Relaxed structures: CsInW2O8

In CsInW2O8, every In atom was replaced by Sc or Y. Each began in the structure of CsInW2O8, and the atoms and the lattice relaxed within its symmetry.

CsInW2O8 (P-3m1), relaxed in BLYP (Quantum ESPRESSO):
{"group": "P-3m1", "cell": {"a": 6.009, "c": 8.716}, "sites": [["Cs", "1a", 0, 0, 0], ["In", "1b", 0, 0, 0.5], ["O", "2d", "1/3", "2/3", 0.084], ["O", "6i", 0.167, 0.334, 0.3509], ["W", "2d", "1/3", "2/3", 0.2872]]}

CsInW2O8 (P-3m1), relaxed in PBE0 (VASP):
{"group": "P-3m1", "cell": {"a": 5.91, "c": 8.304}, "sites": [["Cs", "1a", 0, 0, 0], ["In", "1b", 0, 0, 0.5], ["O", "2d", "1/3", "2/3", 0.0711], ["O", "6i", 0.1673, 0.3346, 0.3467], ["W", "2d", "1/3", "2/3", 0.2804]]}

CsInW2O8 (P-3m1), relaxed in HSE06 (VASP):
{"group": "P-3m1", "cell": {"a": 5.912, "c": 8.319}, "sites": [["Cs", "1a", 0, 0, 0], ["In", "1b", 0, 0, 0.5], ["O", "2d", "1/3", "2/3", 0.0719], ["O", "6i", 0.1673, 0.3346, 0.3469], ["W", "2d", "1/3", "2/3", 0.2808]]}

CsScW2O8 (P-3m1), relaxed in r2SCAN (our DFT code):
{"group": "P-3m1", "cell": {"a": 5.858, "c": 8.089}, "sites": [["Cs", "1a", 0, 0, 0], ["O", "2d", "1/3", "2/3", 0.0632], ["O", "6i", 0.1658, 0.3317, 0.3471], ["Sc", "1b", 0, 0, 0.5], ["W", "2d", "1/3", "2/3", 0.2782]]}

CsScW2O8 (P-3m1), relaxed in PBEsol (our DFT code):
{"group": "P-3m1", "cell": {"a": 5.847, "c": 8.034}, "sites": [["Cs", "1a", 0, 0, 0], ["O", "2d", "1/3", "2/3", 0.0603], ["O", "6i", 0.1652, 0.3304, 0.3463], ["Sc", "1b", 0, 0, 0.5], ["W", "2d", "1/3", "2/3", 0.2771]]}

CsScW2O8 (P-3m1), relaxed in HSE06 (VASP):
{"group": "P-3m1", "cell": {"a": 5.872, "c": 8.302}, "sites": [["Cs", "1a", 0, 0, 0], ["O", "2d", "1/3", "2/3", 0.0745], ["O", "6i", 0.1663, 0.3326, 0.3511], ["Sc", "1b", 0, 0, 0.5], ["W", "2d", "1/3", "2/3", 0.2839]]}

CsYW2O8 (P-3m1), relaxed in PBEsol (our DFT code):
{"group": "P-3m1", "cell": {"a": 6.013, "c": 8.148}, "sites": [["Cs", "1a", 0, 0, 0], ["O", "2d", "1/3", "2/3", 0.0502], ["O", "6i", 0.1701, 0.3401, 0.3336], ["W", "2d", "1/3", "2/3", 0.2639], ["Y", "1b", 0, 0, 0.5]]}

CsYW2O8 (P-3m1), relaxed in BLYP (Quantum ESPRESSO):
{"group": "P-3m1", "cell": {"a": 6.148, "c": 8.814}, "sites": [["Cs", "1a", 0, 0, 0], ["O", "2d", "1/3", "2/3", 0.0791], ["O", "6i", 0.1712, 0.3423, 0.3455], ["W", "2d", "1/3", "2/3", 0.2801], ["Y", "1b", 0, 0, 0.5]]}

CsYW2O8 (P-3m1), relaxed in PBE0 (VASP):
{"group": "P-3m1", "cell": {"a": 6.04, "c": 8.368}, "sites": [["Cs", "1a", 0, 0, 0], ["O", "2d", "1/3", "2/3", 0.0631], ["O", "6i", 0.1711, 0.3422, 0.3388], ["W", "2d", "1/3", "2/3", 0.2708], ["Y", "1b", 0, 0, 0.5]]}

CsYW2O8 (P-3m1), relaxed in HSE06 (VASP):
{"group": "P-3m1", "cell": {"a": 6.042, "c": 8.379}, "sites": [["Cs", "1a", 0, 0, 0], ["O", "2d", "1/3", "2/3", 0.0639], ["O", "6i", 0.1712, 0.3424, 0.3392], ["W", "2d", "1/3", "2/3", 0.2713], ["Y", "1b", 0, 0, 0.5]]}
